Relaxed structures: ScAl3N4

Hydrostatic pressure was applied to ScAl3N4. The atoms and the lattice relaxed at each pressure.

ScAl3N4 (P3m1), at 4 GPa, relaxed in PBEsol (VASP):
{"group": "P3m1", "cell": {"a": 3.178, "c": 10.168}, "sites": [["Al", "1a", 0, 0, 0.7497], ["Al", "1c", "2/3", "1/3", 0.5113], ["Al", "1c", "2/3", "1/3", 0.9882], ["N", "1a", 0, 0, 0.4571], ["N", "1a", 0, 0, 0.936], ["N", "1c", "2/3", "1/3", 0.1727], ["N", "1c", "2/3", "1/3", 0.6974], ["Sc", "1a", 0, 0, 0.2476]]}

ScAl3N4 (P3m1), at 8 GPa, relaxed in PBEsol (VASP):
{"group": "P3m1", "cell": {"a": 3.159, "c": 10.092}, "sites": [["Al", "1a", 0, 0, 0.7494], ["Al", "1c", "2/3", "1/3", 0.5112], ["Al", "1c", "2/3", "1/3", 0.9879], ["N", "1a", 0, 0, 0.4574], ["N", "1a", 0, 0, 0.9361], ["N", "1c", "2/3", "1/3", 0.1726], ["N", "1c", "2/3", "1/3", 0.6976], ["Sc", "1a", 0, 0, 0.2478]]}

ScAl3N4 (P3m1), at 16 GPa, relaxed in PBEsol (VASP):
{"group": "P3m1", "cell": {"a": 3.126, "c": 9.949}, "sites": [["Al", "1a", 0, 0, 0.749], ["Al", "1c", "2/3", "1/3", 0.5109], ["Al", "1c", "2/3", "1/3", 0.9872], ["N", "1a", 0, 0, 0.458], ["N", "1a", 0, 0, 0.9363], ["N", "1c", "2/3", "1/3", 0.1726], ["N", "1c", "2/3", "1/3", 0.698], ["Sc", "1a", 0, 0, 0.248]]}
